Relaxed structures: Ba4TeI4

Films of Ba4TeI4 with (010) faces were cut to different thicknesses. Each has the bulk's composition, and bare surfaces. Indices refer to the conventional cell of the ordered crystal (C2/m). The in-plane lattice was held at the bulk's, and all atoms relaxed.

The (010) surface of Ba4TeI4 (C2/m), 4.9 Å film, relaxed in PBEsol:
18
Lattice="14.2571 0.0348 0 -3.4497 11.4047 0 0 0 15.4363" pbc="T T F"
I 3.478 2.361 5.671
I 7.329 9.078 5.671
I 11.093 4.327 6.492
I -0.285 7.112 6.492
Ba 11.154 0.862 6.768
Ba 0.336 3.29 6.756
Ba 10.472 8.15 6.756
Ba -0.347 10.578 6.768
Te 0 0 7.189
Te 5.404 5.72 8.247
Ba 5.068 2.43 8.68
Ba 8.506 4.893 8.669
Ba 2.301 6.547 8.669
Ba 5.739 9.01 8.68
I 8.568 1.427 8.944
I 2.239 10.012 8.944
I 1.926 3.358 9.765
I 8.882 8.081 9.765

The (010) surface of Ba4TeI4 (C2/m), 4.9 Å film, relaxed in r2SCAN:
18
Lattice="14.5693 0.0657 0 -3.5011 11.6484 0 0 0 15.4363" pbc="T T F"
I 3.595 2.409 5.639
I 7.473 9.305 5.639
I 11.345 4.434 6.488
I -0.277 7.28 6.488
Ba 11.412 0.898 6.745
Ba 0.356 3.344 6.719
Ba 10.712 8.37 6.719
Ba -0.344 10.816 6.745
Te 0 0 7.064
Te 5.534 5.857 8.372
Ba 5.178 2.513 8.717
Ba 8.692 5.024 8.692
Ba 2.376 6.69 8.692
Ba 5.89 9.201 8.717
I 8.758 1.489 8.948
I 2.31 10.225 8.948
I 1.939 3.448 9.798
I 9.129 8.266 9.798

The (010) surface of Ba4TeI4 (C2/m), 7.3 Å film, relaxed in PBEsol:
27
Lattice="14.2571 0.0348 0 -3.4497 11.4047 0 0 0 17.8726" pbc="T T F"
I 11.633 3.376 6.295
I -0.825 8.064 6.295
Te 5.404 5.72 6.357
I 3.78 1.233 6.534
I 7.027 10.206 6.534
Ba 0.585 2.264 6.594
Ba 10.222 9.176 6.594
Ba 8.46 4.631 6.659
Ba 2.347 6.809 6.659
Te 0 0 8.936
Ba 11.088 1.158 8.936
I 7.806 2.231 8.936
Ba 4.626 3.638 8.936
I 1.216 4.57 8.936
I 9.592 6.87 8.936
Ba 6.181 7.802 8.936
I 3.002 9.209 8.936
Ba -0.28 10.281 8.936
Ba 8.46 4.631 11.214
Ba 2.347 6.809 11.214
I 3.78 1.233 11.339
Ba 0.585 2.264 11.279
Ba 10.222 9.176 11.279
I 7.027 10.206 11.339
Te 5.404 5.72 11.516
I 11.633 3.376 11.578
I -0.825 8.064 11.578

The (010) surface of Ba4TeI4 (C2/m), 7.3 Å film, relaxed in r2SCAN:
27
Lattice="14.5693 0.0657 0 -3.5011 11.6484 0 0 0 17.8726" pbc="T T F"
I 11.932 3.532 6.247
I -0.864 8.182 6.247
Ba 0.625 2.277 6.424
Ba 8.773 5.031 6.359
Ba 2.295 6.683 6.359
Ba 10.443 9.437 6.424
I 3.897 1.157 6.548
Te 5.534 5.857 6.476
I 7.171 10.557 6.548
Te 0 0 8.936
Ba 11.398 1.309 8.936
I 8.214 2.768 8.936
Ba 4.816 3.573 8.936
I 1.357 4.548 8.936
I 9.711 7.166 8.936
Ba 6.252 8.141 8.936
I 2.854 8.946 8.936
Ba -0.33 10.405 8.936
I 3.897 1.157 11.324
I 7.171 10.557 11.324
Ba 0.625 2.277 11.449
Te 5.534 5.857 11.396
Ba 10.443 9.437 11.449
Ba 8.773 5.031 11.514
Ba 2.295 6.683 11.514
I 11.932 3.532 11.625
I -0.864 8.182 11.625

The (010) surface of Ba4TeI4 (C2/m), 9.7 Å film, relaxed in PBEsol:
36
Lattice="14.2571 0.0348 0 -3.4497 11.4047 0 0 0 20.3089" pbc="T T F"
I 11.647 3.376 6.272
Te 5.404 5.72 6.337
I -0.84 8.063 6.272
I 3.78 1.233 6.363
I 7.027 10.207 6.363
Ba 0.604 2.241 6.683
Ba 10.203 9.199 6.683
Ba 8.451 4.603 6.769
Ba 2.356 6.836 6.769
Ba 11.099 1.088 8.831
Ba 4.604 3.57 8.849
Ba 6.204 7.87 8.849
Ba -0.291 10.352 8.831
Te 0 0 9.023
I 1.248 4.587 9.029
I 9.56 6.853 9.029
I 7.833 2.245 9.057
I 2.974 9.194 9.057
I 4.156 1.133 11.28
I 11.828 3.509 11.252
Te 5.404 5.72 11.286
I -1.02 7.93 11.252
I 6.651 10.306 11.28
Ba 0.8 2.15 11.459
Ba 8.562 4.667 11.478
Ba 2.245 6.773 11.478
Ba 10.008 9.29 11.459
Ba 11.21 1.151 13.54
Ba -0.402 10.288 13.54
Ba 4.799 3.479 13.626
Ba 6.008 7.961 13.626
I 1.623 4.487 13.946
I 9.184 6.953 13.946
Te 0 0 13.972
I 8.013 2.378 14.037
I 2.794 9.061 14.037

The (010) surface of Ba4TeI4 (C2/m), 9.7 Å film, relaxed in r2SCAN:
36
Lattice="14.5693 0.0657 0 -3.5011 11.6484 0 0 0 20.3089" pbc="T T F"
Te 5.534 5.857 6.19
Ba 0.606 2.142 6.302
I 11.939 3.53 6.336
I -0.871 8.184 6.336
Ba 10.462 9.572 6.302
I 3.921 1.247 6.417
I 7.147 10.467 6.417
Ba 8.729 4.96 6.554
Ba 2.339 6.754 6.554
Ba 4.817 3.722 8.77
Ba 6.251 7.992 8.77
Te 0 0 8.944
Ba 11.357 1.152 8.854
I 8.102 2.443 8.858
I 2.967 9.271 8.858
Ba -0.289 10.562 8.854
I 1.332 4.542 9.025
I 9.737 7.172 9.025
I 4.202 1.315 11.284
I 6.866 10.399 11.284
Te 5.534 5.857 11.365
Ba 0.717 2.135 11.539
I 12.002 3.48 11.451
Ba 8.746 4.771 11.455
Ba 2.322 6.943 11.455
I -0.934 8.234 11.451
Ba 10.351 9.579 11.539
Ba 11.375 0.963 13.755
Ba -0.306 10.751 13.755
I 1.613 4.61 13.892
I 9.456 7.104 13.892
I 8.165 2.392 13.973
Ba 4.928 3.715 14.007
Ba 6.14 7.999 14.007
I 2.903 9.322 13.973
Te 0 0 14.119
